Tetragonal KAgSO4 from first principles

KAgSO4 was modelled from LiAgSO4 (I-4) by replacing Li by K.

How was it computed?
r2SCAN: meta-GGA DFT (VASP), gave the structure
HSE06: hybrid DFT (VASP), relaxed for itself
PBEsol: plane-wave DFT (VASP), relaxed for itself
MACE-MPA-0: machine-learned potential, relaxed for itself

Computing times, on virtual CPUs of a shared AMD EPYC server
Method | k-points | One run
r2SCAN (VASP) | 7×7×7 | 4.6 min on 2 CPUs
PBEsol (VASP) | 7×7×7 | 2.5 min on 1 CPU
r2SCAN+D3(BJ) (VASP) | 7×7×7 | 19 min on 1 CPU
TASK (VASP) | 7×7×7 | 37 min on 1 CPU
HSE06 (VASP) | 3×3×3 | 6.3 min on 2 CPUs
MACE-MPA-0 | n/a | under 1 s on 1 CPU
One run is the wall time to compute the 7-atom cell from scratch, at fixed geometry with those k-points, plus any analysis of its bands, orbitals and charges, which differs between methods. Semilocal runs correct the energies, forces and stresses of HSE06 (VASP) for a coarse k-mesh, and a single run's time leaves them out.

The formation energy's elemental references include the S8 molecule. The HSE06 k-mesh is coarse, which can put its gap about 0.05 eV off.

Where are the atoms?
The crystal is tetragonal (I-4). Its primitive cell in extended XYZ format, in Å:
7
Lattice="-2.9426 2.9426 3.7914 2.9426 -2.9426 3.7914 2.9426 2.9426 -3.7914" pbc="T T T"
K 0 0 0
O -0.719 1.955 4.85
O 1.955 0.719 2.733
O 3.661 0.988 1.059
O 0.988 2.224 -1.059
S 2.943 0 1.896
Ag 0 0 3.791

K has 4 O at 2.65 Å; Ag has 4 O at 2.34 Å; S has 4 O at 1.48 Å.

What is known of its stability?
At 0 K, PBEsol finds it unstable, with imaginary vibration at the zone centre (down to 29i cm⁻¹).

What does the calculation predict?
Property | r2SCAN | HSE06 | PBEsol | MACE-MPA-0
Band gap (eV) | 3.21 | 4.66 | 2.79 | n/a
Formation energy (eV/atom) | −1.493 | −1.497 | −1.411 | −1.494
Volume per atom (Å³) | 18.76 | 19.40 | 18.64 | 20.00
Harmonic-mean electron mass (m_e) | 0.622 | n/a | 0.615 | n/a
Long-wavelength refractive index | n/a | n/a | 1.55 | n/a
Highest TO phonon at Γ (cm⁻¹) | n/a | n/a | 1039 | 1007

In r2SCAN the gap is indirect; the valence edge is mainly Ag d and O p.